Relaxed structures: TiTa

In TiTa, every Ta atom was replaced by V, Zr, Nb or W. Each began in the structure of TiTa, and the atoms and the lattice relaxed within its symmetry.

TiTa (Pmmn), unstable to distortion according to a learned potential, relaxed in PBEsol (VASP):
{"group": "Pmmn", "origin": 2, "cell": {"a": 2.74, "b": 4.71, "c": 5.356}, "sites": [["Ta", "2b", 0.25, 0.75, 0.6215], ["Ti", "2a", 0.25, 0.25, 0.894]]}

TiZr (Pmmn), relaxed in PBEsol (VASP):
{"group": "Pmmn", "origin": 2, "cell": {"a": 3.051, "b": 4.878, "c": 5.285}, "sites": [["Ti", "2a", 0.25, 0.25, 0.9196], ["Zr", "2b", 0.25, 0.75, 0.5942]]}

TiNb (Pmmn), unstable to distortion according to a learned potential, relaxed in PBEsol (VASP):
{"group": "Pmmn", "origin": 2, "cell": {"a": 2.704, "b": 4.703, "c": 5.41}, "sites": [["Nb", "2b", 0.25, 0.75, 0.6238], ["Ti", "2a", 0.25, 0.25, 0.8931]]}

TiW (Pmmn), unstable to distortion according to a learned potential, relaxed in PBEsol (VASP):
{"group": "Pmmn", "origin": 2, "cell": {"a": 2.621, "b": 4.611, "c": 5.295}, "sites": [["Ti", "2a", 0.25, 0.25, 0.8972], ["W", "2b", 0.25, 0.75, 0.6135]]}

TiV (Pmmn), held on the lattice of TiTa, relaxed in PBEsol (VASP):
{"group": "Pmmn", "origin": 2, "cell": {"a": 2.74, "b": 4.711, "c": 5.356}, "sites": [["Ti", "2a", 0.25, 0.25, 0.8836], ["V", "2b", 0.25, 0.75, 0.6173]]}
